Relaxed structures: BaTeI

In BaTeI, one I atom in 10 was replaced by S, Se or Br. All runs used one cell of 30 atoms, in which the atoms and the lattice relaxed.

BaTeI (C2/m), relaxed in r2SCAN:
{"group": "C2/m", "cell": {"a": 8.323, "b": 16.3, "c": 4.91, "beta": 126.15}, "sites": [["Ba", "4g", 0, 0.363, 0], ["I", "4h", 0, 0.2086, 0.5], ["Te", "4i", 0.2073, 0.5, 0.7072]]}

BaTeI (C2/m), relaxed in PBEsol:
{"group": "C2/m", "cell": {"a": 8.101, "b": 15.983, "c": 4.816, "beta": 126.45}, "sites": [["Ba", "4g", 0, 0.3634, 0], ["I", "4h", 0, 0.2083, 0.5], ["Te", "4i", 0.2139, 0.5, 0.7135]]}

S substituting for I in BaTeI (C2/m), 1 in 10, relaxed in r2SCAN:
30
Lattice="7.277 3.3242 -8.2121 7.277 3.3242 8.2121 9.7138 -6.6713 0" pbc="T T T"
Ba 14.546 0.058 -5.975
Ba 9.705 -0.587 -5.783
I 14.574 -3.321 -4.838
I 9.692 3.205 -4.827
I 16.988 -0.016 -3.464
I 7.218 0.014 -3.385
I 12.189 0.005 -3.409
Ba 11.983 -3.348 -2.44
Ba 16.985 -3.318 -2.292
Ba 12.131 3.32 -2.333
Te 14.514 -1.881 -0.065
Te 19.478 -1.859 -0.053
Te 14.497 1.827 -0.053
Te 19.461 1.849 -0.065
Te 9.688 -4.728 0.017
Te 4.774 -2.039 0.031
Te 9.733 -1.952 0.017
Te 4.934 2.029 0.031
Te 9.642 2.044 0.053
Te 14.619 4.595 0.053
Ba 12.152 -3.414 2.237
Ba 12.131 3.32 2.268
Ba 16.993 -2.769 2.43
I 12.124 -0.035 3.374
I 7.292 0.11 3.385
S 16.988 -0.016 3.763
I 14.509 -3.361 4.803
I 9.766 3.301 4.827
Ba 14.715 -0.008 5.772
Ba 9.713 -0.039 5.92

S substituting for I in BaTeI (C2/m), 1 in 10, relaxed in PBEsol:
30
Lattice="7.1031 3.2144 -8.0837 7.1031 3.2144 8.0837 9.489 -6.4672 0" pbc="T T T"
Ba 14.194 0.055 -5.916
Ba 9.474 -0.553 -5.684
I 14.235 -3.217 -4.773
I 9.471 3.06 -4.785
I 11.929 -0.004 -3.353
I 16.587 -0.027 -3.448
I 7.033 0.019 -3.311
Ba 11.726 -3.252 -2.365
Ba 16.603 -3.207 -2.263
Ba 11.842 3.207 -2.293
Te 14.205 -1.757 -0.083
Te 18.968 1.703 -0.083
Te 9.446 -4.631 0.013
Te 9.521 -1.851 0.013
Te 19.041 -1.754 -0.048
Te 14.132 1.7 -0.048
Te 4.588 -1.962 0.053
Te 4.89 1.947 0.053
Te 9.412 1.943 0.058
Te 14.272 4.471 0.058
Ba 11.876 -3.323 2.168
Ba 11.842 3.207 2.239
Ba 16.596 -2.715 2.399
I 11.835 -0.051 3.311
I 7.11 0.139 3.298
S 16.587 -0.027 3.748
I 14.141 -3.264 4.73
I 9.548 3.18 4.773
Ba 14.344 -0.016 5.719
Ba 9.468 -0.061 5.82

Se substituting for I in BaTeI (C2/m), 1 in 10, spin-polarized, relaxed in r2SCAN:
30
Lattice="7.2829 3.3369 -8.2194 7.2829 3.3369 8.2194 9.7178 -6.6876 0" pbc="T T T"
Ba 14.564 0.057 -5.956
Ba 9.715 -0.426 -5.818
I 14.596 -3.326 -4.845
I 9.699 3.233 -4.814
I 7.215 0.021 -3.394
I 12.203 0.017 -3.399
I 16.998 -0.01 -3.437
Ba 12.022 -3.356 -2.439
Ba 16.987 -3.333 -2.282
Ba 12.14 3.334 -2.304
Te 9.696 -4.732 0.013
Te 4.825 -2.009 0.021
Te 9.735 -1.961 0.013
Te 14.503 -1.921 -0.042
Te 19.461 -1.897 -0.044
Te 14.536 1.878 -0.044
Te 19.494 1.902 -0.042
Te 4.888 2.003 0.021
Te 9.652 2.018 0.04
Te 14.627 4.65 0.04
Ba 12.15 -3.414 2.263
Ba 12.14 3.334 2.256
Ba 16.999 -2.93 2.402
I 12.118 -0.03 3.374
I 7.297 0.099 3.406
Se 16.998 -0.01 3.646
I 14.511 -3.373 4.821
I 9.781 3.31 4.826
Ba 14.692 0 5.78
Ba 9.727 -0.023 5.938

Se substituting for I in BaTeI (C2/m), 1 in 10, spin-polarized, relaxed in PBEsol:
30
Lattice="7.1124 3.2257 -8.0907 7.1124 3.2257 8.0907 9.4984 -6.4826 0" pbc="T T T"
Ba 14.227 0.055 -5.883
Ba 9.495 -0.396 -5.729
I 14.264 -3.225 -4.782
I 9.478 3.103 -4.751
I 16.606 -0.022 -3.398
I 7.038 0.023 -3.338
I 11.942 0.005 -3.34
Ba 11.768 -3.265 -2.373
Ba 11.857 3.22 -2.257
Ba 16.598 -3.23 -2.244
Te 9.459 -4.635 0.006
Te 4.679 -1.909 0.032
Te 9.529 -1.86 0.006
Te 14.174 -1.819 -0.046
Te 19.017 -1.8 -0.047
Te 14.196 1.756 -0.047
Te 19.039 1.775 -0.046
Te 4.81 1.897 0.032
Te 9.418 1.907 0.046
Te 14.296 4.532 0.046
Ba 11.873 -3.324 2.208
Ba 11.857 3.22 2.213
Ba 16.605 -2.873 2.362
I 11.836 -0.044 3.308
I 7.124 0.11 3.339
Se 16.606 -0.022 3.616
I 14.158 -3.274 4.75
I 9.564 3.191 4.753
Ba 14.332 -0.004 5.718
Ba 9.502 -0.039 5.847

Br substituting for I in BaTeI (C2/m), 1 in 10, relaxed in r2SCAN:
30
Lattice="7.3578 3.3369 -8.1305 7.3578 3.3369 8.1305 9.8108 -6.6745 0" pbc="T T T"
Ba 9.818 -0.161 -5.882
Ba 14.713 0.027 -5.918
I 9.815 3.281 -4.755
I 14.716 -3.33 -4.747
I 7.357 -0.011 -3.394
I 12.268 -0.008 -3.396
I 17.168 -0.001 -3.413
Ba 12.233 -3.338 -2.259
Ba 17.171 -3.331 -2.234
Ba 12.263 3.337 -2.233
Te 9.804 -4.731 -0.008
Te 4.883 -1.977 0.006
Te 9.818 -1.944 -0.008
Te 14.693 -1.912 -0.024
Te 19.635 -1.904 -0.018
Te 14.702 1.903 -0.018
Te 19.643 1.911 -0.024
Te 4.927 1.977 0.006
Te 9.781 1.984 0.03
Te 14.745 4.689 0.03
Ba 12.266 -3.365 2.212
Ba 17.161 -3.177 2.249
Ba 12.263 3.337 2.22
I 12.264 -0.008 3.383
I 7.353 0.056 3.376
Br 17.168 -0.001 3.581
I 14.711 -3.33 4.735
I 9.811 3.347 4.737
Ba 9.808 -0.006 5.896
Ba 14.746 0 5.871

Br substituting for I in BaTeI (C2/m), 1 in 10, relaxed in PBEsol:
30
Lattice="7.2178 3.2312 -7.9768 7.2178 3.2312 7.9768 9.6261 -6.4678 0" pbc="T T T"
Ba 9.632 -0.17 -5.774
Ba 14.435 0.031 -5.817
I 14.44 -3.225 -4.662
I 9.631 3.162 -4.674
I 16.843 -0.004 -3.351
I 7.211 -0.005 -3.328
I 12.045 -0.008 -3.327
Ba 12.008 -3.24 -2.204
Ba 16.849 -3.227 -2.185
Ba 12.03 3.23 -2.18
Te 9.609 -4.63 -0.01
Te 4.779 -1.874 0.009
Te 9.642 -1.84 -0.01
Te 14.41 -1.806 -0.028
Te 19.268 -1.796 -0.025
Te 14.419 1.789 -0.025
Te 19.277 1.799 -0.028
Te 4.846 1.872 0.009
Te 9.587 1.881 0.038
Te 14.474 4.579 0.038
Ba 12.034 -3.27 2.16
Ba 16.836 -3.069 2.203
Ba 12.03 3.23 2.167
I 12.029 -0.014 3.315
I 7.211 0.067 3.303
Br 16.843 -0.004 3.522
I 14.424 -3.231 4.649
I 9.632 3.234 4.648
Ba 9.62 -0.012 5.792
Ba 14.46 0.001 5.773
